Relaxed structures: TaMo4S6Se4

In TaMo4S6Se4, one Se atom in 8 (site 2 of 4) was replaced by P, I or Bi. All runs used one cell of 30 atoms, in which the atoms and the lattice relaxed.

TaMo4S6Se4 (Cm), relaxed in r2SCAN+D3(BJ):
{"group": "Cm", "cell": {"a": 12.533, "b": 3.266, "c": 14.715, "beta": 107.83}, "sites": [["Mo", "2a", 0.0964, 0.5, 0.1999], ["Mo", "2a", 0.2014, 0, 0.3982], ["Mo", "2a", 0.3014, 0.5, 0.5972], ["Mo", "2a", 0.494, 0.5, 0.0022], ["S", "2a", 0.0191, 0, 0.2822], ["S", "2a", 0.0501, 0, 0.8589], ["S", "2a", 0.1215, 0.5, 0.4783], ["S", "2a", 0.1403, 0.5, 0.0529], ["S", "2a", 0.2201, 0, 0.6769], ["S", "2a", 0.3117, 0.5, 0.8818], ["Se", "2a", 0.2575, 0, 0.2478], ["Se", "2a", 0.3623, 0.5, 0.4491], ["Se", "2a", 0.4, 0, 0.084], ["Se", "2a", 0.463, 0, 0.6523], ["Ta", "2a", 0.3994, 0, 0.8043]]}

TaMo4S6Se4 (Cm), relaxed in rVV10:
{"group": "Cm", "cell": {"a": 12.631, "b": 3.316, "c": 14.945, "beta": 107.87}, "sites": [["Mo", "2a", 0.096, 0.5, 0.1997], ["Mo", "2a", 0.2016, 0, 0.3984], ["Mo", "2a", 0.3018, 0.5, 0.5974], ["Mo", "2a", 0.4934, 0.5, 0.002], ["S", "2a", 0.0182, 0, 0.2819], ["S", "2a", 0.0509, 0, 0.8593], ["S", "2a", 0.121, 0.5, 0.4781], ["S", "2a", 0.1405, 0.5, 0.0532], ["S", "2a", 0.2194, 0, 0.6765], ["S", "2a", 0.3102, 0.5, 0.881], ["Se", "2a", 0.2589, 0, 0.248], ["Se", "2a", 0.3643, 0.5, 0.4496], ["Se", "2a", 0.3976, 0, 0.0834], ["Se", "2a", 0.4653, 0, 0.6531], ["Ta", "2a", 0.3993, 0, 0.8043]]}

TaMo4S6Se4 (started in Cm), relaxed in HSE06+D3(BJ):
30
Lattice="-6.0096 1.6 -0.0181 0.0038 6.4145 -0.0006 -1.8215 -1.6034 -13.7516" pbc="T T T"
S -6.007 -0.005 -12.174
S -6.005 3.203 -12.175
S -3.089 1.605 -11.796
S -3.087 4.812 -11.796
Ta -7.445 1.6 -11.08
Ta -7.443 4.807 -11.08
S -5.748 1.6 -9.342
S -5.746 4.807 -9.342
Se -2.882 0.001 -8.94
Se -2.88 3.208 -8.94
Mo -1.102 1.604 -8.208
Mo -1.1 4.811 -8.208
S -5.388 3.203 -6.607
S -5.386 6.411 -6.607
Se -2.518 1.605 -6.163
Se -2.516 4.812 -6.163
Mo -0.737 0 -5.478
Mo -0.735 3.208 -5.479
S -4.995 1.599 -3.902
S -4.993 4.807 -3.902
Se -2.116 3.208 -3.409
Se -2.114 6.415 -3.41
Mo -6.337 3.204 -2.766
Mo -6.335 6.411 -2.767
Se -4.41 3.202 -1.18
Se -4.408 6.41 -1.181
S -1.543 1.604 -0.718
S -1.541 4.811 -0.719
Mo -5.949 1.6 -0.053
Mo -5.947 4.807 -0.053

P substituting for Se (site 2 of 4) in TaMo4S6Se4 (Cm), 1 in 8, relaxed in r2SCAN+D3(BJ):
30
Lattice="-6.1952 1.6309 -0.0027 0.0019 6.5311 -0.0002 -1.8415 -1.6328 -14.0027" pbc="T T T"
S -6.202 3.264 -12.363
S -6.231 -0.003 -12.337
S -3.133 1.632 -12.02
S -3.098 4.9 -12.002
Ta -7.663 1.664 -11.262
Ta -7.664 4.863 -11.262
S -5.973 1.625 -9.487
S -5.975 4.902 -9.49
Se -2.921 -0.011 -9.113
Se -2.922 3.277 -9.113
Mo -1.139 1.633 -8.376
Mo -1.144 4.897 -8.308
S -5.586 3.273 -6.742
S -5.545 6.518 -6.708
Se -2.544 1.632 -6.286
P -2.392 4.901 -6.284
Mo -0.742 -0.009 -5.601
Mo -0.75 3.276 -5.596
S -5.189 1.627 -3.955
S -5.184 4.899 -3.965
Se -2.125 3.271 -3.485
Se -2.12 6.527 -3.491
Mo -6.519 3.266 -2.804
Mo -6.52 6.527 -2.798
Se -4.586 3.262 -1.178
Se -4.582 6.53 -1.177
S -1.533 1.632 -0.74
S -1.534 4.9 -0.735
Mo -6.127 1.63 -0.027
Mo -6.125 4.897 -0.026

P substituting for Se (site 2 of 4) in TaMo4S6Se4 (Cm), 1 in 8, relaxed in rVV10:
30
Lattice="-6.2509 1.6556 0.0068 0.0019 6.6298 -0.0001 -1.8365 -1.6577 -14.2147" pbc="T T T"
S -6.251 -0.003 -12.511
S -6.229 3.313 -12.529
S -3.144 1.657 -12.203
S -3.119 4.974 -12.189
Ta -7.712 1.679 -11.424
Ta -7.714 4.946 -11.423
S -6.007 1.654 -9.62
S -6.008 4.971 -9.623
Se -2.954 -0.008 -9.258
Se -2.956 3.323 -9.258
Mo -1.138 1.658 -8.498
Mo -1.143 4.971 -8.444
S -5.62 3.323 -6.828
S -5.58 6.617 -6.802
Se -2.578 1.657 -6.381
P -2.414 4.975 -6.39
Mo -0.742 -0.011 -5.688
Mo -0.75 3.327 -5.683
S -5.223 1.652 -4.003
S -5.219 4.973 -4.013
Se -2.155 3.321 -3.539
Se -2.15 6.625 -3.544
Mo -6.571 3.315 -2.836
Mo -6.571 6.626 -2.828
Se -4.601 3.312 -1.182
Se -4.597 6.628 -1.18
S -1.547 1.657 -0.752
S -1.548 4.974 -0.747
Mo -6.177 1.655 -0.014
Mo -6.175 4.971 -0.014

P substituting for Se (site 2 of 4) in TaMo4S6Se4 (Cm), 1 in 8, relaxed in HSE06+D3(BJ):
30
Lattice="-5.9378 1.6012 -0.0351 0.0025 6.4144 -0.0008 -1.8382 -1.6026 -13.7457" pbc="T T T"
S -5.982 -0.003 -12.164
S -5.939 3.207 -12.194
S -3.146 1.603 -11.789
S -3.095 4.815 -11.771
Ta -7.401 1.648 -11.089
Ta -7.404 4.763 -11.09
S -5.699 1.587 -9.351
S -5.702 4.823 -9.357
Se -2.893 -0.015 -8.921
Se -2.896 3.225 -8.922
Mo -1.116 1.606 -8.231
Mo -1.12 4.809 -8.142
S -5.314 3.221 -6.652
S -5.275 6.395 -6.61
Se -2.519 1.603 -6.173
P -2.4 4.815 -6.157
Mo -6.669 1.592 -5.536
Mo -0.744 3.218 -5.493
S -4.937 1.599 -3.915
S -4.929 4.809 -3.93
Se -2.12 3.212 -3.428
Se -2.111 6.411 -3.436
Mo -6.272 3.208 -2.787
Mo -6.271 6.408 -2.783
Se -4.356 3.204 -1.191
Se -4.351 6.412 -1.191
S -1.548 1.603 -0.722
S -1.549 4.812 -0.719
Mo -5.889 1.6 -0.063
Mo -5.886 4.81 -0.06

I substituting for Se (site 2 of 4) in TaMo4S6Se4 (Cm), 1 in 8, relaxed in r2SCAN+D3(BJ):
30
Lattice="-6.3599 1.6326 0.1071 0.0058 6.5521 -0.0009 -1.642 -1.6377 -14.0099" pbc="T T T"
S -6.134 -0.007 -12.23
S -6.131 3.27 -12.23
S -2.871 1.641 -12.073
S -2.872 4.914 -12.071
Ta -7.607 1.632 -11.17
Ta -7.603 4.91 -11.168
S -5.984 1.626 -9.344
S -5.977 4.913 -9.341
Se -2.81 0.022 -9.224
Se -2.806 3.257 -9.223
Mo -1.039 1.637 -8.369
Mo -1.062 4.915 -8.414
S -5.709 3.261 -6.565
S -5.768 6.553 -6.576
Se -2.505 1.64 -6.308
I -2.752 4.919 -6.283
Mo -0.728 0.026 -5.542
Mo -0.723 3.251 -5.55
S -5.287 1.637 -3.856
S -5.291 4.902 -3.85
Se -2.071 3.264 -3.416
Se -2.073 6.567 -3.413
Mo -6.618 3.267 -2.678
Mo -6.619 6.549 -2.697
Se -4.657 3.268 -1.073
Se -4.66 6.546 -1.084
S -1.458 1.639 -0.725
S -1.456 4.915 -0.738
Mo -6.212 1.632 0.068
Mo -6.208 4.909 0.066

I substituting for Se (site 2 of 4) in TaMo4S6Se4 (Cm), 1 in 8, relaxed in rVV10:
30
Lattice="-6.3983 1.6568 0.1172 0.0067 6.6527 -0.0011 -1.6335 -1.6627 -14.2233" pbc="T T T"
S -6.135 -0.008 -12.4
S -6.132 3.32 -12.401
S -2.881 1.667 -12.262
S -2.882 4.99 -12.26
Ta -7.635 1.656 -11.334
Ta -7.63 4.985 -11.333
S -5.999 1.651 -9.476
S -5.992 4.987 -9.473
Se -2.842 0.023 -9.375
Se -2.838 3.307 -9.373
Mo -1.039 1.663 -8.498
Mo -1.061 4.991 -8.548
S -5.728 3.309 -6.655
S -5.789 6.654 -6.666
Se -2.539 1.665 -6.407
I -2.784 4.995 -6.384
Mo -0.727 0.028 -5.625
Mo -0.722 3.299 -5.633
S -5.301 1.661 -3.903
S -5.306 4.976 -3.897
Se -2.1 3.314 -3.467
Se -2.101 6.668 -3.464
Mo -6.649 3.317 -2.708
Mo -6.65 6.649 -2.728
Se -4.652 3.317 -1.076
Se -4.655 6.646 -1.087
S -1.466 4.991 -0.751
S -1.469 1.664 -0.737
Mo -6.241 1.656 0.08
Mo -6.237 4.984 0.077

I substituting for Se (site 2 of 4) in TaMo4S6Se4 (Cm), 1 in 8, relaxed in HSE06+D3(BJ):
30
Lattice="-6.1063 1.6051 0.039 0.0032 6.4324 -0.0003 -1.7218 -1.6083 -13.7512" pbc="T T T"
S -5.967 -0.005 -12.1
S -5.968 3.213 -12.101
S -2.966 1.61 -11.829
S -2.968 4.823 -11.827
Ta -7.431 1.603 -11.026
Ta -7.428 4.822 -11.024
S -5.771 1.602 -9.261
S -5.765 4.822 -9.258
Se -2.846 0.019 -9.016
Se -2.843 3.198 -9.014
Mo -1.083 4.825 -8.256
Mo -1.068 1.607 -8.211
S -5.473 3.201 -6.532
S -5.518 6.44 -6.54
Se -2.512 1.609 -6.177
I -2.723 4.828 -6.156
Mo -0.727 3.192 -5.454
Mo -0.732 0.025 -5.446
S -5.053 1.609 -3.85
S -5.062 4.816 -3.84
Se -2.086 3.205 -3.36
Se -2.09 6.445 -3.356
Mo -6.392 3.209 -2.694
Mo -6.395 6.433 -2.71
Se -4.446 3.211 -1.122
Se -4.45 6.429 -1.131
S -1.494 1.608 -0.701
S -1.492 4.825 -0.713
Mo -5.992 1.604 -0.001
Mo -5.99 4.821 -0.003

Bi substituting for Se (site 2 of 4) in TaMo4S6Se4 (Cm), 1 in 8, relaxed in r2SCAN+D3(BJ):
30
Lattice="-6.3719 1.6264 0.0419 0.0127 6.5541 0.0006 -1.7948 -1.6432 -13.9586" pbc="T T T"
S -6.318 -0.02 -12.278
S -6.305 3.255 -12.284
S -3.039 1.635 -11.978
S -3.023 4.912 -11.975
Ta -7.759 1.628 -11.188
Ta -7.752 4.889 -11.194
S -6.072 1.61 -9.422
S -6.064 4.901 -9.425
Se -2.842 -0.001 -9.084
Se -2.836 3.273 -9.087
Mo -1.069 1.639 -8.298
Mo -7.399 6.528 -8.253
S -5.702 3.259 -6.646
S -5.747 6.535 -6.609
Se -2.557 1.639 -6.283
Bi -2.974 4.932 -6.207
Mo -0.722 0.037 -5.587
Mo -0.722 3.239 -5.599
S -5.34 1.624 -3.899
S -5.35 4.902 -3.897
Se -2.108 3.283 -3.476
Se -2.103 6.559 -3.472
Mo -6.679 6.547 -2.754
Mo -6.676 3.263 -2.747
Se -4.727 3.262 -1.142
Se -4.728 6.539 -1.144
S -1.518 1.64 -0.733
S -1.507 4.919 -0.732
Mo -6.277 1.628 0.009
Mo -6.273 4.901 0.007

Bi substituting for Se (site 2 of 4) in TaMo4S6Se4 (Cm), 1 in 8, relaxed in rVV10:
30
Lattice="-6.4131 1.6494 0.0619 0.0151 6.6559 0.0007 -1.7649 -1.6697 -14.1874" pbc="T T T"
S -6.284 3.302 -12.453
S -6.295 -0.025 -12.45
S -3.021 1.66 -12.184
S -3.007 4.988 -12.182
Ta -7.766 1.646 -11.354
Ta -7.759 4.966 -11.361
S -6.068 4.968 -9.553
S -6.077 1.637 -9.549
Se -2.866 0.001 -9.256
Se -2.86 3.321 -9.26
Mo -1.063 1.664 -8.441
Mo -7.435 6.625 -8.393
S -5.726 3.307 -6.73
S -5.786 6.633 -6.696
Se -2.586 1.664 -6.39
Bi -3 5.012 -6.319
Mo -0.718 0.038 -5.668
Mo -0.721 3.287 -5.683
S -5.351 1.647 -3.937
S -5.363 4.975 -3.938
Se -2.13 3.333 -3.524
Se -2.123 6.663 -3.519
Mo -6.701 3.311 -2.767
Mo -6.704 6.648 -2.775
Se -4.714 3.31 -1.134
Se -4.714 6.637 -1.137
S -1.518 1.666 -0.745
S -1.506 4.996 -0.745
Mo -6.3 1.651 0.031
Mo -6.295 4.974 0.029

Bi substituting for Se (site 2 of 4) in TaMo4S6Se4 (Cm), 1 in 8, relaxed in HSE06+D3(BJ):
30
Lattice="-6.1729 1.5946 -0.004 0.0121 6.4245 0.0141 -1.8444 -1.6392 -13.6574" pbc="T T T"
S -6.182 -0.051 -12.083
S -6.16 3.158 -12.085
S -3.116 1.565 -11.696
S -3.094 4.785 -11.686
Ta -7.612 1.568 -10.985
Ta -7.611 4.752 -10.981
S -5.895 1.539 -9.257
S -5.87 4.788 -9.299
Se -2.867 3.176 -8.859
Se -2.839 -0.034 -8.837
Mo -7.245 3.202 -8.112
Mo -7.193 6.324 -8.07
S -5.498 3.174 -6.555
S -5.511 6.405 -6.508
Se -2.553 1.606 -6.137
Bi -2.982 4.838 -6.045
Mo -6.897 1.621 -5.463
Mo -6.88 4.765 -5.512
S -5.146 1.599 -3.857
S -5.165 4.81 -3.856
Se -2.116 3.225 -3.414
Se -2.122 6.44 -3.373
Mo -6.502 3.202 -2.733
Mo -6.503 6.43 -2.737
Se -4.56 3.201 -1.167
Se -4.564 6.411 -1.161
S -1.555 1.609 -0.704
S -1.542 4.823 -0.7
Mo -6.109 1.596 -0.043
Mo -6.106 4.804 -0.035
